Computed properties of Ni2Sn3 (P63/mmc)

The starting structure is a calculated one from the Alexandria database (agm002167373).

r2SCAN: meta-GGA DFT (our DFT code), gave the structure
PBEsol: plane-wave DFT (our DFT code), relaxed for itself
PET-OMat-S: machine-learned potential, relaxed for itself

Computing times, on virtual CPUs of a shared AMD EPYC server
Method | k-points | One run
r2SCAN (our DFT code) | 9×9×3 | 50 s on 1 CPU
r2SCAN (VASP) | 9×9×3 | not given
PBEsol (our DFT code) | 9×9×3 | 27 s on 1 CPU
TASK (VASP) | 9×9×3 | not given
r2SCAN (our DFT code, second run) | 9×9×3 | 26 s on 1 CPU
HSE06 (our DFT code) | 9×9×3 | 38 s on 8 CPUs
PET-OMat-S | n/a | under 1 s on 1 CPU
PBEsol+DMFT (w2dynamics) | 10×10×4 | not given
One run is the wall time to compute the 10-atom cell from scratch, at fixed geometry with those k-points, plus any analysis of its bands, orbitals and charges, which differs between methods. DMFT's k-points and times are for primitive cells, which can have fewer atoms, and one run covers its bands and all the iterations of its loop.

The properties listed below are for a state with no moment on Ni. The density of states is a broadened average over interpolated bands, and can be 20% or more from the value at the Fermi level itself.

data_Ni2Sn3
_symmetry_space_group_name_H-M 'P63/mmc'
_symmetry_Int_Tables_number 194
_cell_length_a 4.166
_cell_length_b 4.166
_cell_length_c 12.415
_cell_angle_alpha 90
_cell_angle_beta 90
_cell_angle_gamma 120
loop_
_atom_site_label
_atom_site_fract_x
_atom_site_fract_y
_atom_site_fract_z
Ni1 0.3333 0.6667 0.1484
Sn1 0 0 0.25
Sn2 0.6667 0.3333 0.0724

Property | r2SCAN | PBEsol | PET-OMat-S
Formation energy (eV/atom) | −0.162 | −0.263 | −0.198
Volume per atom (Å³) | 18.66 | 18.41 | 19.16
Bulk modulus (GPa) | n/a | 109 | 94
Density of states at E_F (states/eV per atom) | 0.32 | 0.34 | n/a
Shear modulus (GPa) | n/a | 52 | 41
Debye temperature from elasticity (K) | n/a | 312 | 279
Highest phonon at Γ (cm⁻¹) | n/a | 218 | 216

It has no band gap in r2SCAN, and the states at the Fermi level are mainly Sn p and Ni d. It has none in HSE06 either. Dynamical mean-field theory (PBEsol+DMFT in w2dynamics; U = 8.5 eV and J = 0.93 eV on Ni d) describes the paramagnet at 600 K. Such results depend on U and J. The paramagnet is a Fermi liquid. It has a mass enhancement of 1.2 and no large unscreened d moment.

At 0 K, PBEsol finds no imaginary vibration at the zone centre.